Computed properties of KNaTa2O6 (Amm2)

The starting structure is that of KNbO3 (Amm2), with Nb replaced by Ta and half of the K replaced by Na in one ordered arrangement.

Structure relaxed by PBEsol in the program VASP. Also run on that structure: the hybrid HSE06@PBE (GPAW) and r2SCAN (VASP). Relaxed separately: the machine-learned potential SevenNet-0.

Computing times, on virtual CPUs of a shared Intel Xeon server
Method | k-points | One run
PBEsol (VASP) | 3×6×6 | not given
r2SCAN (VASP) | 3×6×6 | not given
HSE06@PBE (GPAW) | 2×3×3 | 2 min on 2 CPUs
SevenNet-0 | n/a | under 1 s on 1 CPU
One run is the wall time to compute the 10-atom cell from scratch, at fixed geometry with those k-points, plus any analysis of its bands, orbitals and charges, which differs between methods.

The relaxed crystal lies within 0.1 Å of the higher symmetry P4/mmm. In a test of crystals so near a higher symmetry, about one in twenty had stopped over 1 meV per atom short of its minimum.

Property | Method and value
Band gap (eV) | PBEsol gives 2.16, HSE06@PBE gives 3.98, r2SCAN gives 2.68
Formation energy (eV/atom) | PBEsol gives −2.736, SevenNet-0 gives −2.688
Volume per atom (Å³) | PBEsol gives 12.51, SevenNet-0 gives 12.86
Bulk modulus (GPa) | PBEsol gives 205
Long-wavelength refractive index | PBEsol gives 2.33
Shear modulus (GPa) | PBEsol gives 119
Debye temperature from elasticity (K) | PBEsol gives 591
Highest TO phonon at Γ (cm⁻¹) | PBEsol gives 875, SevenNet-0 gives 826

In PBEsol the gap is indirect; the valence edge is mainly O p; the conduction edge is mainly Ta d.

At 0 K, PBEsol finds no imaginary vibration at the zone centre, though SevenNet-0 finds a vibration that is very soft or unstable.

The crystal is orthorhombic (Amm2). Its primitive cell in POSCAR format:
KNaTa2O6
1.0
0 0 7.9369
-3.9699 -0.0001 0
0.0001 -3.9699 0
O Na K Ta
6 1 1 2
Direct
0.7547 0.5221 0.0224
0.7547 0.0224 0.5221
0 0.0227 0.0227
0.2453 0.5221 0.0224
0.2453 0.0224 0.5221
0.5 0.0222 0.0222
0 0.5192 0.5192
0.5 0.5213 0.5213
0.7521 0.0208 0.0208
0.2479 0.0208 0.0208

Ta has 6 O at 1.97 to 2.00 Å.